Trigonal SrVZnF6 from first principles

The starting structure is a calculated one from the Alexandria database (agm005101294).

The geometry is from HSE06 (our DFT code, 420 eV cutoff) under symmetry constraints. Values from r2SCAN (our DFT code) and the machine-learned potential MACE-MPA-0+D3(BJ) follow a separate relaxation.

Computing times, on virtual CPUs of a shared AMD EPYC server
Method | k-points | One run
HSE06 (our DFT code) | 5×5×5 | 2.8 min on 4 CPUs
r2SCAN (our DFT code) | 5×5×5 | 82 s on 1 CPU
r2SCAN+D3(BJ) (our DFT code) | 5×5×5 | 66 s on 1 CPU
TASK (VASP) | 5×5×5 | not given
ωB97X (VASP) | 3×3×3 | not given
MACE-MPA-0+D3(BJ) | n/a | under 1 s on 1 CPU
PBEsol+DMFT (w2dynamics) | 8×8×8 | not given
One run is the wall time to compute the 9-atom cell from scratch, at fixed geometry with those k-points, plus any analysis of its bands, orbitals and charges, which differs between methods. DMFT's k-points and times are for primitive cells, which can have fewer atoms, and one run covers its bands and all the iterations of its loop.

Bulk SrVZnF6 was computed with parallel spins. At its relaxed geometry under PBEsol, the lower of two antiparallel starts ends within 15 meV per magnetic atom, so the true order is left open.

The crystal is trigonal (P312). Its primitive cell in extended XYZ format, in Å:
9
Lattice="5.4153 0 0 -2.7077 4.6898 0 0 0 5.198" pbc="T T T"
F -0.949 1.694 1.49
F 1.715 3.021 1.49
F -0.766 4.665 1.49
F 0.766 4.665 3.708
F 0.949 1.694 3.708
F -1.715 3.021 3.708
V 2.708 1.563 2.599
Zn 0 3.127 2.599
Sr 0 0 0

At 0 K, HSE06 finds no imaginary vibration at the zone centre.

Property | HSE06 | r2SCAN | MACE-MPA-0+D3(BJ)
Band gap (eV) | 2.80 | 1.28 | n/a
Formation energy (eV/atom) | −3.266 | −3.267 | n/a
Spin moment per atom (μB) | 0.33 | 0.33 | n/a
Volume per atom (Å³) | 14.67 | 14.47 | 14.86
Bulk modulus (GPa) | n/a | n/a | 72
Harmonic-mean electron mass (m_e) | n/a | 0.574 | n/a

ωB97X typically makes a semiconductor's gap 4.2 eV too wide. The hybrid ωB97X in the program VASP disagrees on the band gap, giving 7.66 eV. LDA in the program GPAW disagrees on the band gap, giving 0.14 eV. Dynamical mean-field theory (PBEsol+DMFT in w2dynamics; U = 5.8 eV and J = 0.64 eV on V d; a static U of 12 eV on F p) describes the paramagnet at 600 K. Such results depend on U and J. The paramagnet is an insulator, but the Monte Carlo doesn't settle the size of its gap. It has unscreened d moments of up to 3.0 μB.